Relaxed structures: Mg2Sc3Pd4

Films of Mg2Sc3Pd4 were cut with (0001) or (10-10) faces. Each has the bulk's composition, and bare surfaces. Indices refer to the conventional cell of the ordered crystal (P-3m1). The in-plane lattice was held at the bulk's, and all atoms relaxed.

Mg2Sc3Pd4 (P-3m1), relaxed in PBEsol:
{"group": "P-3m1", "cell": {"a": 4.544, "c": 8.697}, "sites": [["Mg", "2d", "1/3", "2/3", 0.7882], ["Pd", "2c", 0, 0, 0.3327], ["Pd", "2d", "1/3", "2/3", 0.1021], ["Sc", "1a", 0, 0, 0], ["Sc", "2d", "1/3", "2/3", 0.4108]]}

Mg2Sc3Pd4 (P-3m1), relaxed in r2SCAN+SOC:
{"group": "P-3m1", "cell": {"a": 4.575, "c": 8.8}, "sites": [["Mg", "2d", "1/3", "2/3", 0.7892], ["Pd", "2c", 0, 0, 0.333], ["Pd", "2d", "1/3", "2/3", 0.1013], ["Sc", "1a", 0, 0, 0], ["Sc", "2d", "1/3", "2/3", 0.408]]}

The (0001) surface of Mg2Sc3Pd4 (P-3m1), 8.7 Å film, relaxed in r2SCAN:
9
Lattice="4.5748 0 0 -2.2874 3.9619 0 0 0 20.1441" pbc="T T F"
Sc 0 2.641 6.474
Pd 0 0 7.34
Mg 2.287 1.321 8.192
Pd 0 2.641 9.114
Sc 0 0 10.072
Pd 2.287 1.321 11.03
Mg 0 2.641 11.953
Pd 0 0 12.804
Sc 2.287 1.321 13.67

The (0001) surface of Mg2Sc3Pd4 (P-3m1), 8.7 Å film, relaxed in PBEsol:
9
Lattice="4.5442 0 0 -2.2721 3.9354 0 0 0 20.1441" pbc="T T F"
Sc 0 2.624 6.499
Pd 0 0 7.362
Mg 2.272 1.312 8.201
Pd 0 2.624 9.119
Sc 0 0 10.072
Pd 2.272 1.312 11.026
Mg 0 2.624 11.943
Pd 0 0 12.782
Sc 2.272 1.312 13.645

The (0001) surface of Mg2Sc3Pd4 (P-3m1), 8.7 Å film, relaxed in r2SCAN+SOC:
9
Lattice="4.5746 0 0 -2.2873 3.9617 0 0 0 20.1441" pbc="T T F"
Sc 0 2.641 6.475
Pd 0 0 7.342
Mg 2.287 1.321 8.192
Pd 0 2.641 9.115
Sc 0 0 10.072
Pd 2.287 1.321 11.029
Mg 0 2.641 11.952
Pd 0 0 12.802
Sc 2.287 1.321 13.669

The (10-10) surface of Mg2Sc3Pd4 (P-3m1), 7.9 Å film, relaxed in r2SCAN:
18
Lattice="4.5748 0 0 0 8.8031 0 0 0 19.5595" pbc="T T F"
Mg 0 6.983 6.489
Sc 0 3.628 6.57
Pd 0 0.959 6.801
Pd 2.287 5.651 7.585
Sc 2.287 8.786 7.74
Pd 2.287 2.832 7.895
Sc 0 5.277 9.078
Pd 0 7.978 9.182
Mg 0 1.911 9.253
Mg 2.287 6.893 10.306
Pd 2.287 0.825 10.378
Sc 2.287 3.527 10.482
Pd 0 5.971 11.665
Sc 0 0.017 11.819
Pd 0 3.153 11.974
Pd 2.287 7.844 12.758
Sc 2.287 5.175 12.989
Mg 2.287 1.82 13.071

The (10-10) surface of Mg2Sc3Pd4 (P-3m1), 7.9 Å film, relaxed in PBEsol:
18
Lattice="4.5442 0 0 0 8.6968 0 0 0 19.5595" pbc="T T F"
Mg 0 6.896 6.496
Sc 0 3.591 6.582
Pd 0 0.961 6.836
Pd 2.272 5.564 7.601
Sc 2.272 8.655 7.752
Pd 2.272 2.773 7.903
Sc 0 5.195 9.08
Pd 0 7.885 9.192
Mg 0 1.905 9.272
Mg 2.272 6.792 10.287
Pd 2.272 0.812 10.368
Sc 2.272 3.502 10.48
Pd 0 5.924 11.656
Sc 0 0.042 11.808
Pd 0 3.133 11.959
Pd 2.272 7.736 12.723
Sc 2.272 5.106 12.977
Mg 2.272 1.801 13.064

The (10-10) surface of Mg2Sc3Pd4 (P-3m1), 7.9 Å film, relaxed in r2SCAN+SOC:
18
Lattice="4.5746 0 0 0 8.7996 0 0 0 19.5595" pbc="T T F"
Mg 0 6.982 6.49
Sc 0 3.628 6.57
Pd 0 0.96 6.802
Pd 2.287 5.648 7.586
Sc 2.287 8.783 7.74
Pd 2.287 2.832 7.894
Sc 0 5.274 9.078
Pd 0 7.976 9.182
Mg 0 1.911 9.253
Mg 2.287 6.889 10.306
Pd 2.287 0.823 10.378
Sc 2.287 3.525 10.481
Pd 0 5.968 11.666
Sc 0 0.017 11.819
Pd 0 3.152 11.974
Pd 2.287 7.84 12.757
Sc 2.287 5.171 12.99
Mg 2.287 1.818 13.07
